Computed properties of GeSn3Zn2O6 (P4mm)

This crystal was modelled from CdSn3Zn2O6 (P4mm; itself made from SnO by substitution) by replacing Cd by Ge.

r2SCAN+rVV10: meta-GGA DFT (VASP), gave the structure
HSE06: hybrid DFT (VASP), at the r2SCAN+rVV10 geometry
rev-vdW-DF2: plane-wave DFT (VASP), relaxed for itself

Computing times, on virtual CPUs of a shared Intel Xeon server
Method | k-points | One run
r2SCAN+rVV10 (VASP) | 8×8×2 | 4.6 min on 8 CPUs
rev-vdW-DF2 (VASP) | 8×8×2 | 2.7 min on 4 CPUs
r2SCAN (VASP) | 8×8×2 | 9.8 min on 2 CPUs
HSE06 (VASP) | 4×4×1 | 5.9 min on 6 CPUs
One run is the wall time to compute the 12-atom cell from scratch, at fixed geometry with those k-points, plus any analysis of its bands, orbitals and charges, which differs between methods.

A machine-learned potential finds that this structure, once disturbed, distorts and gains at least 52 meV per atom.

Tetragonal, P4mm (No. 99), with a = 3.817 Å, c = 13.467 Å
O 2c (0, 1/2, 0.0011), 2c (0, 1/2, 0.3341), 2c (0, 1/2, 0.6677)
Zn 1a (0, 0, 0.3711), 1b (1/2, 1/2, 0.9676)
Ge 1a (0, 0, 0.0701)
Sn 1b (1/2, 1/2, 0.2501), 1b (1/2, 1/2, 0.5813), 1a (0, 0, 0.7540)

Zn has 4 O at 1.96 to 1.97 Å; Sn has 4 O at 2.22 to 2.23 Å; Ge has 4 O at 2.12 Å.

Band gap (eV): r2SCAN+rVV10 gives 1.39, HSE06 gives 2.00, rev-vdW-DF2 gives 1.41
Formation energy (eV/atom): r2SCAN+rVV10 gives −1.289, rev-vdW-DF2 gives −1.282
Volume per atom (Å³): r2SCAN+rVV10 gives 16.35, rev-vdW-DF2 gives 16.99
Harmonic-mean hole mass (m_e): r2SCAN+rVV10 gives 0.83, rev-vdW-DF2 gives 0.86

In r2SCAN+rVV10 the gap is indirect; the valence edge is mainly O p and Zn d.